Relaxed structures: SnGe3Si2N8

Biaxial strain was applied to SnGe3Si2N8 in the (001) plane. Positive strain is tensile. Indices refer to the conventional cell of the ordered crystal (Pm). The atoms and the rest of the lattice relaxed, so that the only stress is the imposed one.

SnGe3Si2N8 (Pm), +0.5% biaxial strain in the (001) plane, relaxed in LDA (Quantum ESPRESSO):
{"group": "Pm", "cell": {"a": 7.891, "b": 3.073, "c": 8.005, "beta": 119.35}, "sites": [["Ge", "1a", 0.1631, 0, 0.7507], ["Ge", "1a", 0.2385, 0, 0.4224], ["Ge", "1b", 0.7635, 0.5, 0.5922], ["N", "1a", 0.269, 0, 0.0045], ["N", "1a", 0.3523, 0, 0.6853], ["N", "1a", 0.7052, 0, 0.6843], ["N", "1a", 0.9664, 0, 0.2889], ["N", "1b", 0.0228, 0.5, 0.6669], ["N", "1b", 0.3217, 0.5, 0.3668], ["N", "1b", 0.6732, 0.5, 0.9748], ["N", "1b", 0.6866, 0.5, 0.334], ["Si", "1a", 0.602, 0, 0.8354], ["Si", "1b", 0.8348, 0.5, 0.2295], ["Sn", "1b", 0.4008, 0.5, 0.1643]]}

SnGe3Si2N8 (Pm), +1% biaxial strain in the (001) plane, relaxed in LDA (Quantum ESPRESSO):
{"group": "Pm", "cell": {"a": 7.931, "b": 3.089, "c": 7.995, "beta": 119.56}, "sites": [["Ge", "1a", 0.1643, 0, 0.7507], ["Ge", "1a", 0.2358, 0, 0.4196], ["Ge", "1b", 0.7659, 0.5, 0.5947], ["N", "1a", 0.2754, 0, 0.0054], ["N", "1a", 0.3515, 0, 0.6835], ["N", "1a", 0.7053, 0, 0.6845], ["N", "1a", 0.9645, 0, 0.289], ["N", "1b", 0.0244, 0.5, 0.6701], ["N", "1b", 0.3166, 0.5, 0.363], ["N", "1b", 0.6722, 0.5, 0.974], ["N", "1b", 0.6875, 0.5, 0.3356], ["Si", "1a", 0.601, 0, 0.8346], ["Si", "1b", 0.8335, 0.5, 0.2296], ["Sn", "1b", 0.4023, 0.5, 0.1657]]}

SnGe3Si2N8 (Pm), +1.5% biaxial strain in the (001) plane, relaxed in LDA (Quantum ESPRESSO):
{"group": "Pm", "cell": {"a": 7.97, "b": 3.104, "c": 7.985, "beta": 119.79}, "sites": [["Ge", "1a", 0.1655, 0, 0.7506], ["Ge", "1a", 0.233, 0, 0.4167], ["Ge", "1b", 0.7682, 0.5, 0.5973], ["N", "1a", 0.2824, 0, 0.0063], ["N", "1a", 0.3506, 0, 0.6816], ["N", "1a", 0.7053, 0, 0.6848], ["N", "1a", 0.9625, 0, 0.2893], ["N", "1b", 0.0261, 0.5, 0.6736], ["N", "1b", 0.3111, 0.5, 0.3587], ["N", "1b", 0.6712, 0.5, 0.9733], ["N", "1b", 0.6884, 0.5, 0.3373], ["Si", "1a", 0.5999, 0, 0.8338], ["Si", "1b", 0.8322, 0.5, 0.2297], ["Sn", "1b", 0.4037, 0.5, 0.1672]]}

SnGe3Si2N8 (Pm), +1.5% biaxial strain in the (001) plane, other dimensions held, relaxed in LDA (Quantum ESPRESSO):
{"group": "Pm", "cell": {"a": 7.97, "b": 3.104, "c": 8.046, "beta": 119.49}, "sites": [["Ge", "1a", 0.1666, 0, 0.753], ["Ge", "1a", 0.2324, 0, 0.4181], ["Ge", "1b", 0.7675, 0.5, 0.5956], ["N", "1a", 0.2881, 0, 0.0068], ["N", "1a", 0.3502, 0, 0.6812], ["N", "1a", 0.7038, 0, 0.6829], ["N", "1a", 0.9617, 0, 0.2883], ["N", "1b", 0.0265, 0.5, 0.6764], ["N", "1b", 0.3097, 0.5, 0.3585], ["N", "1b", 0.6714, 0.5, 0.9726], ["N", "1b", 0.6883, 0.5, 0.3372], ["Si", "1a", 0.5995, 0, 0.8328], ["Si", "1b", 0.8309, 0.5, 0.2279], ["Sn", "1b", 0.4035, 0.5, 0.1686]]}
